Relaxed structures from a DFT study of interstitial H in MoSi2 (P6222)

They can include metastable forms and reference structures, such as a clean host or a free molecule. Learned potentials proposed many of the starting structures, and made any amorphous part.

A periodic cell (HMo24Si48, net moment 1 μB), relaxed in HSE06:
73
Lattice="0 -7.9397 -6.5772 0 -7.9397 6.5772 -9.1679 0 -6.5772" pbc="T T T"
Si -8.023 -8.592 -10.977
Mo -8.005 -9.932 -8.787
Si -5.692 -8.594 -8.785
Si -8.029 -7.298 -8.783
Mo -5.713 -5.958 -8.787
Si -7.984 -4.623 -8.782
Si -9.146 -14.58 -6.595
Si -6.848 -13.231 -6.558
Mo -9.149 -11.919 -6.592
Si -6.847 -10.613 -6.594
Si -9.157 -9.247 -6.594
Si -4.574 -9.244 -6.595
Mo -6.857 -7.959 -6.6
Mo -2.28 -7.953 -6.574
Si -9.14 -6.641 -6.593
Si -4.558 -6.647 -6.596
Si -6.855 -5.277 -6.601
Mo -9.152 -3.972 -6.584
Si -6.847 -2.669 -6.598
Si -9.159 -1.305 -6.594
Si -5.696 -15.235 -4.398
Mo -8.01 -13.897 -4.4
Si -5.729 -12.561 -4.391
Si -7.993 -11.26 -4.401
Si -3.44 -11.243 -4.395
Mo -5.715 -9.929 -4.401
Mo -1.13 -9.933 -4.399
Si -8.02 -8.589 -4.405
Si -3.438 -8.591 -4.397
Si -5.693 -7.29 -4.406
Si -1.114 -7.295 -4.403
Mo -3.428 -5.96 -4.401
Mo -7.959 -5.945 -4.432
Si -5.719 -4.616 -4.403
Si -1.15 -4.623 -4.398
Si -7.966 -3.311 -4.415
Si -3.403 -3.32 -4.406
Mo -5.705 -1.981 -4.416
Si -3.446 -15.229 -2.203
Mo -1.166 -13.872 -2.202
Si -3.406 -12.558 -2.204
Si -5.741 -11.26 -2.204
Si -1.17 -11.244 -2.189
Mo -8.002 -9.929 -2.207
Mo -3.425 -9.921 -2.207
Si -5.696 -8.592 -2.207
Si -1.102 -8.59 -2.207
Si -8.023 -7.301 -2.206
Si -3.445 -7.292 -2.21
Mo -5.715 -5.957 -2.199
Mo -1.127 -5.96 -2.211
Si -3.4 -4.62 -2.217
Si -5.704 -3.302 -2.216
Si -1.15 -3.318 -2.205
Mo -3.426 -1.987 -2.202
Si -7.882 -4.584 -2.13
Si -2.299 -5.292 -0.056
Si -2.289 -13.221 -0.014
Mo -4.564 -11.915 -0.016
Si -2.27 -10.614 -0.015
Si -4.57 -9.241 -0.019
Mo -6.857 -7.936 -0.007
Mo -2.272 -7.935 -0.017
Si -4.559 -6.646 -0.015
Mo -4.565 -3.974 -0.009
Si -2.27 -2.671 -0.016
Si -1.255 -4.579 2.097
Mo -1.133 -9.932 2.161
Si -3.432 -8.59 2.179
Si -1.112 -7.314 2.176
Mo -3.419 -5.951 2.168
H -0.027 -5.104 3.278
Si -1.11 -8.593 4.376

A periodic cell (HMo24Si48, net moment 1 μB), relaxed in HSE06:
73
Lattice="0 -7.9397 -6.5772 0 -7.9397 6.5772 -9.1679 0 -6.5772" pbc="T T T"
Si -8.039 -8.59 -10.953
Mo -8.016 -9.928 -8.759
Si -5.711 -8.589 -8.772
Si -8.045 -7.286 -8.766
Mo -5.738 -5.958 -8.764
Si -8.002 -4.63 -8.766
H -8.977 -13.37 -7.659
Si -6.86 -13.201 -6.564
Mo -9.149 -11.871 -6.561
Mo -4.58 -11.9 -6.575
Si -6.859 -10.6 -6.574
Si -4.592 -9.239 -6.577
Mo -6.876 -7.934 -6.564
Mo -2.287 -7.942 -6.564
Si -9.164 -6.645 -6.572
Si -4.575 -6.641 -6.579
Si -6.883 -5.277 -6.575
Mo -4.584 -3.978 -6.572
Si -6.86 -2.673 -6.591
Si -5.714 -15.235 -4.388
Mo -8.026 -13.893 -4.399
Si -5.744 -12.562 -4.381
Si -8.004 -11.257 -4.377
Si -3.421 -11.268 -4.383
Mo -5.729 -9.923 -4.386
Mo -1.144 -9.927 -4.398
Si -8.039 -8.593 -4.385
Si -3.459 -8.597 -4.382
Si -5.713 -7.29 -4.381
Mo -8.028 -5.953 -4.382
Mo -3.436 -5.957 -4.382
Si -5.746 -4.615 -4.385
Si -1.158 -4.622 -4.382
Si -8.015 -3.295 -4.418
Si -3.424 -3.317 -4.385
Mo -5.74 -1.988 -4.408
Si -1.155 -7.302 -4.342
Si -7.902 -4.544 -2.265
Si -3.454 -15.231 -2.196
Mo -1.129 -13.933 -2.158
Si -3.421 -12.572 -2.197
Si -5.749 -11.264 -2.195
Si -1.18 -11.252 -2.192
Mo -8.022 -9.933 -2.191
Mo -3.445 -9.923 -2.189
Si -5.706 -8.594 -2.188
Si -1.127 -8.602 -2.176
Si -8.038 -7.315 -2.207
Si -3.464 -7.294 -2.187
Mo -5.734 -5.95 -2.193
Mo -1.148 -5.956 -2.186
Si -3.412 -4.621 -2.187
Si -5.719 -3.292 -2.189
Si -1.177 -3.327 -2.191
Mo -3.44 -1.992 -2.184
Si -2.312 -13.205 0.009
Si -2.286 -10.606 0.003
Si -4.589 -9.244 0
Si -0.004 -9.24 0.007
Mo -6.885 -7.939 -0.001
Mo -2.292 -7.947 0.005
Si -4.582 -6.64 -0.003
Si -2.302 -5.274 0.004
Mo -0.002 -3.978 0.004
Si -2.287 -2.675 0.006
Si -0.008 -1.345 -0.008
Si -0.008 -14.706 0.086
Mo -1.154 -9.927 2.199
Si -3.463 -8.584 2.199
Si -1.148 -7.287 2.202
Mo -3.462 -5.966 2.157
Si -1.165 -4.625 2.205
Si -1.12 -8.599 4.389

A periodic cell (HMo24Si48, charge -1), relaxed in HSE06:
73
Lattice="0 -7.9397 -6.5772 0 -7.9397 6.5772 -9.1679 0 -6.5772" pbc="T T T"
H -8.965 -7.452 -11.073
Si -7.957 -8.719 -10.997
Mo -8.006 -9.913 -8.798
Si -5.706 -8.58 -8.788
Si -8.028 -7.259 -8.788
Mo -5.712 -5.95 -8.769
Si -8.017 -4.622 -8.797
Si -9.149 -14.553 -6.608
Si -6.861 -13.209 -6.6
Mo -9.165 -11.882 -6.613
Si -6.863 -10.605 -6.592
Si -4.594 -9.24 -6.607
Mo -6.876 -7.935 -6.59
Mo -2.289 -7.926 -6.586
Si -4.577 -6.639 -6.594
Si -6.888 -5.276 -6.602
Mo -4.58 -3.973 -6.577
Si -6.872 -2.687 -6.602
Si -5.725 -15.213 -4.412
Mo -7.932 -13.777 -4.446
Si -5.754 -12.544 -4.406
Si -7.996 -11.26 -4.395
Si -3.427 -11.273 -4.404
Mo -1.189 -9.978 -4.407
Mo -5.725 -9.902 -4.415
Si -8.043 -8.596 -4.395
Si -3.503 -8.633 -4.408
Si -5.725 -7.287 -4.394
Mo -8.028 -5.962 -4.397
Mo -3.456 -5.957 -4.405
Si -5.755 -4.624 -4.398
Si -1.124 -4.633 -4.385
Si -8.025 -3.363 -4.396
Si -3.404 -3.329 -4.398
Mo -5.723 -1.998 -4.4
Si -1.358 -7.342 -4.335
Si -3.462 -15.226 -2.206
Mo -1.15 -13.904 -2.21
Si -3.422 -12.57 -2.202
Si -5.756 -11.259 -2.213
Si -1.181 -11.27 -2.211
Mo -8.04 -9.923 -2.197
Mo -3.455 -9.939 -2.2
Si -5.72 -8.607 -2.203
Si -1.123 -8.611 -2.205
Si -8.053 -7.308 -2.201
Si -3.479 -7.305 -2.192
Mo -5.733 -5.959 -2.201
Mo -1.193 -5.973 -2.175
Si -7.994 -4.621 -2.197
Si -3.422 -4.628 -2.203
Si -5.752 -3.321 -2.204
Si -1.179 -3.335 -2.204
Mo -3.44 -1.985 -2.202
Si -2.289 -13.202 -0.013
Si -2.283 -10.608 -0.017
Si -4.589 -9.256 -0.017
Si -0.002 -9.243 -0.023
Mo -6.872 -7.982 -0.028
Mo -2.29 -7.964 -0.001
Si -4.584 -6.656 -0.015
Si -0.001 -6.65 -0.019
Si -2.314 -5.285 -0.016
Mo -4.58 -3.967 -0.021
Mo -0.008 -3.99 -0.013
Si -2.293 -2.687 -0.02
Si -0.02 -1.305 0.003
Mo -1.143 -9.935 2.18
Si -3.461 -8.596 2.182
Si -1.127 -7.306 2.179
Mo -3.451 -5.969 2.17
Si -1.18 -4.634 2.178
Si -1.122 -8.594 4.382

A periodic cell (HMo24Si48, charge +1), relaxed in DD-RSH-CAM:
73
Lattice="0 -7.9397 -6.5772 0 -7.9397 6.5772 -9.1679 0 -6.5772" pbc="T T T"
Si -8.037 -8.591 -10.954
Mo -8.022 -9.927 -8.773
Si -5.712 -8.588 -8.768
Si -8.045 -7.285 -8.766
Mo -5.735 -5.958 -8.771
Si -8.004 -4.627 -8.766
H -8.957 -13.357 -7.667
Si -6.856 -13.213 -6.56
Mo -9.165 -11.904 -6.581
Mo -4.581 -11.912 -6.567
Si -6.861 -10.605 -6.575
Si -4.593 -9.243 -6.575
Mo -6.876 -7.94 -6.569
Mo -2.289 -7.942 -6.565
Si -9.16 -6.641 -6.575
Si -4.58 -6.64 -6.575
Si -6.883 -5.275 -6.576
Mo -4.584 -3.973 -6.571
Si -6.857 -2.668 -6.589
Si -5.714 -15.227 -4.385
Mo -8.03 -13.895 -4.393
Si -5.742 -12.564 -4.375
Si -8.009 -11.26 -4.381
Si -3.424 -11.26 -4.381
Mo -5.732 -9.927 -4.385
Mo -1.147 -9.928 -4.383
Si -8.036 -8.598 -4.386
Si -3.462 -8.599 -4.381
Si -5.718 -7.289 -4.381
Mo -8.028 -5.952 -4.38
Mo -3.441 -5.958 -4.381
Si -5.742 -4.619 -4.384
Si -1.161 -4.629 -4.38
Si -8.013 -3.288 -4.423
Si -3.423 -3.318 -4.383
Mo -5.732 -1.983 -4.391
Si -1.165 -7.299 -4.341
Si -7.903 -4.542 -2.276
Si -3.465 -15.234 -2.188
Mo -1.153 -13.905 -2.18
Si -3.424 -12.565 -2.189
Si -5.753 -11.262 -2.193
Si -1.183 -11.248 -2.197
Mo -8.024 -9.931 -2.196
Mo -3.441 -9.927 -2.191
Si -5.709 -8.596 -2.188
Si -1.127 -8.599 -2.177
Si -8.034 -7.312 -2.207
Si -3.463 -7.292 -2.188
Mo -5.736 -5.951 -2.194
Mo -1.147 -5.958 -2.188
Si -3.415 -4.627 -2.187
Si -5.716 -3.296 -2.186
Si -1.172 -3.324 -2.193
Mo -3.44 -1.988 -2.192
Si -2.318 -13.21 0.01
Si -2.287 -10.606 0.003
Si -4.588 -9.241 0.002
Si -0.004 -9.241 0.002
Mo -6.883 -7.94 0.005
Mo -2.291 -7.94 0.009
Si -4.573 -6.639 0.002
Si -2.299 -5.276 0.004
Mo 0 -3.973 0.005
Si -2.288 -2.674 0.003
Si -0.01 -1.348 -0.007
Si -0.014 -14.71 0.09
Mo -1.146 -9.928 2.191
Si -3.451 -8.593 2.196
Si -1.135 -7.289 2.193
Mo -3.435 -5.958 2.196
Si -1.158 -4.626 2.196
Si -1.127 -8.602 4.386

A periodic cell (HMo24Si48, net moment 1 μB), relaxed in DD-RSH-CAM:
73
Lattice="0 -7.9397 -6.5772 0 -7.9397 6.5772 -9.1679 0 -6.5772" pbc="T T T"
Si -8.021 -8.593 -10.977
Mo -8.006 -9.932 -8.788
Si -5.693 -8.595 -8.785
Si -8.028 -7.298 -8.782
Mo -5.713 -5.958 -8.788
Si -7.984 -4.624 -8.782
Si -9.145 -14.58 -6.595
Si -6.848 -13.233 -6.557
Mo -9.15 -11.919 -6.59
Si -6.847 -10.612 -6.594
Si -9.157 -9.249 -6.594
Si -4.574 -9.246 -6.595
Mo -6.857 -7.959 -6.598
Mo -2.281 -7.952 -6.574
Si -9.14 -6.64 -6.593
Si -4.558 -6.646 -6.596
Si -6.856 -5.278 -6.6
Mo -9.152 -3.972 -6.583
Si -6.846 -2.667 -6.598
Si -9.159 -1.307 -6.594
Si -5.697 -15.234 -4.397
Mo -8.011 -13.898 -4.4
Si -5.728 -12.561 -4.391
Si -7.995 -11.259 -4.4
Si -3.442 -11.242 -4.395
Mo -5.716 -9.93 -4.402
Mo -1.129 -9.933 -4.4
Si -8.02 -8.59 -4.404
Si -3.437 -8.592 -4.397
Si -5.694 -7.29 -4.405
Si -1.116 -7.294 -4.403
Mo -3.429 -5.961 -4.403
Mo -7.963 -5.945 -4.43
Si -5.719 -4.618 -4.402
Si -1.15 -4.623 -4.398
Si -7.967 -3.31 -4.415
Si -3.404 -3.319 -4.405
Mo -5.705 -1.982 -4.417
Si -3.445 -15.229 -2.203
Mo -1.162 -13.874 -2.206
Si -3.406 -12.56 -2.204
Si -5.74 -11.259 -2.204
Si -1.169 -11.244 -2.189
Mo -8.002 -9.93 -2.207
Mo -3.425 -9.922 -2.207
Si -5.697 -8.594 -2.206
Si -1.103 -8.591 -2.207
Si -8.022 -7.301 -2.205
Si -3.444 -7.291 -2.21
Mo -5.714 -5.958 -2.199
Mo -1.126 -5.96 -2.212
Si -3.401 -4.621 -2.218
Si -5.702 -3.301 -2.215
Si -1.149 -3.318 -2.206
Mo -3.426 -1.987 -2.202
Si -7.881 -4.585 -2.128
Si -2.3 -5.294 -0.057
Si -2.289 -13.222 -0.015
Mo -4.564 -11.915 -0.014
Si -2.27 -10.612 -0.015
Si -4.57 -9.243 -0.019
Mo -6.856 -7.936 -0.005
Mo -2.272 -7.936 -0.016
Si -4.558 -6.646 -0.015
Mo -4.566 -3.975 -0.007
Si -2.27 -2.67 -0.017
Si -1.256 -4.579 2.096
Mo -1.135 -9.933 2.16
Si -3.432 -8.591 2.179
Si -1.114 -7.313 2.175
Mo -3.419 -5.95 2.168
H -0.022 -5.085 3.275
Si -1.111 -8.594 4.376

A periodic cell (HMo24Si48, net moment 1 μB), relaxed in DD-RSH-CAM:
73
Lattice="0 -7.9397 -6.5772 0 -7.9397 6.5772 -9.1679 0 -6.5772" pbc="T T T"
Si -8.038 -8.59 -10.953
Mo -8.016 -9.928 -8.76
Si -5.713 -8.59 -8.772
Si -8.044 -7.285 -8.766
Mo -5.738 -5.958 -8.765
Si -8.003 -4.631 -8.766
H -8.961 -13.374 -7.66
Si -6.86 -13.203 -6.565
Mo -9.147 -11.874 -6.56
Mo -4.58 -11.901 -6.573
Si -6.858 -10.599 -6.575
Si -4.592 -9.241 -6.577
Mo -6.875 -7.934 -6.563
Mo -2.287 -7.942 -6.563
Si -9.164 -6.644 -6.572
Si -4.575 -6.64 -6.579
Si -6.884 -5.278 -6.575
Mo -4.585 -3.978 -6.569
Si -6.86 -2.672 -6.591
Si -5.716 -15.233 -4.388
Mo -8.025 -13.892 -4.4
Si -5.743 -12.562 -4.381
Si -8.005 -11.256 -4.377
Si -3.422 -11.267 -4.383
Mo -5.729 -9.921 -4.387
Mo -1.144 -9.926 -4.399
Si -8.038 -8.594 -4.385
Si -3.458 -8.597 -4.382
Si -5.715 -7.289 -4.381
Mo -8.03 -5.954 -4.383
Mo -3.436 -5.956 -4.382
Si -5.746 -4.616 -4.384
Si -1.156 -4.622 -4.382
Si -8.016 -3.294 -4.419
Si -3.426 -3.317 -4.385
Mo -5.741 -1.988 -4.408
Si -1.156 -7.301 -4.342
Si -7.904 -4.544 -2.265
Si -3.454 -15.23 -2.195
Mo -1.132 -13.932 -2.163
Si -3.422 -12.572 -2.196
Si -5.749 -11.263 -2.194
Si -1.179 -11.251 -2.192
Mo -8.023 -9.932 -2.193
Mo -3.445 -9.922 -2.189
Si -5.707 -8.595 -2.188
Si -1.129 -8.603 -2.176
Si -8.037 -7.314 -2.207
Si -3.463 -7.294 -2.187
Mo -5.734 -5.95 -2.194
Mo -1.149 -5.955 -2.186
Si -3.413 -4.622 -2.187
Si -5.718 -3.291 -2.189
Si -1.175 -3.326 -2.191
Mo -3.439 -1.992 -2.186
Si -2.312 -13.206 0.008
Si -2.286 -10.606 0.003
Si -4.59 -9.246 0
Si -0.005 -9.242 0.007
Mo -6.885 -7.939 0
Mo -2.293 -7.947 0.007
Si -4.581 -6.639 -0.003
Si -2.303 -5.276 0.004
Mo -0.002 -3.979 0.005
Si -2.287 -2.674 0.006
Si -0.009 -1.346 -0.008
Si -0.009 -14.705 0.086
Mo -1.156 -9.926 2.199
Si -3.463 -8.585 2.199
Si -1.149 -7.287 2.202
Mo -3.461 -5.967 2.16
Si -1.164 -4.626 2.205
Si -1.122 -8.6 4.389

A periodic cell (HMo24Si48, charge -1), relaxed in DD-RSH-CAM:
73
Lattice="0 -7.9397 -6.5772 0 -7.9397 6.5772 -9.1679 0 -6.5772" pbc="T T T"
H -8.957 -7.45 -11.084
Si -7.954 -8.723 -10.995
Mo -8.005 -9.916 -8.794
Si -5.706 -8.582 -8.787
Si -8.027 -7.261 -8.788
Mo -5.714 -5.951 -8.77
Si -8.017 -4.622 -8.794
Si -9.15 -14.552 -6.609
Si -6.863 -13.211 -6.6
Mo -9.165 -11.885 -6.61
Si -6.863 -10.605 -6.592
Si -4.595 -9.242 -6.607
Mo -6.876 -7.935 -6.588
Mo -2.291 -7.925 -6.587
Si -4.578 -6.638 -6.595
Si -6.888 -5.278 -6.601
Mo -4.58 -3.973 -6.577
Si -6.872 -2.686 -6.601
Si -5.726 -15.214 -4.41
Mo -7.94 -13.787 -4.443
Si -5.753 -12.546 -4.406
Si -7.998 -11.259 -4.394
Si -3.428 -11.272 -4.404
Mo -1.188 -9.976 -4.409
Mo -5.724 -9.903 -4.417
Si -8.042 -8.596 -4.395
Si -3.502 -8.633 -4.409
Si -5.726 -7.286 -4.394
Mo -8.028 -5.962 -4.398
Mo -3.457 -5.955 -4.407
Si -5.754 -4.624 -4.398
Si -1.125 -4.632 -4.386
Si -8.026 -3.363 -4.394
Si -3.405 -3.328 -4.398
Mo -5.722 -1.999 -4.402
Si -1.36 -7.338 -4.336
Si -3.462 -15.226 -2.207
Mo -1.15 -13.903 -2.211
Si -3.423 -12.57 -2.203
Si -5.756 -11.258 -2.212
Si -1.179 -11.269 -2.211
Mo -8.041 -9.923 -2.196
Mo -3.454 -9.938 -2.199
Si -5.721 -8.608 -2.203
Si -1.122 -8.612 -2.204
Si -8.052 -7.306 -2.202
Si -3.478 -7.304 -2.194
Mo -5.733 -5.958 -2.201
Mo -1.19 -5.971 -2.178
Si -7.995 -4.623 -2.196
Si -3.422 -4.629 -2.203
Si -5.751 -3.321 -2.204
Si -1.179 -3.333 -2.203
Mo -3.44 -1.985 -2.202
Si -2.291 -13.203 -0.014
Si -2.282 -10.606 -0.017
Si -4.589 -9.257 -0.018
Si -0.002 -9.244 -0.022
Mo -6.872 -7.978 -0.026
Mo -2.29 -7.962 0
Si -4.583 -6.654 -0.016
Si 0.001 -6.648 -0.019
Si -2.314 -5.286 -0.016
Mo -4.58 -3.969 -0.021
Mo -0.008 -3.988 -0.012
Si -2.293 -2.684 -0.02
Si -0.021 -1.305 0.002
Mo -1.143 -9.934 2.179
Si -3.459 -8.596 2.182
Si -1.129 -7.304 2.179
Mo -3.453 -5.97 2.168
Si -1.179 -4.633 2.178
Si -1.123 -8.594 4.381
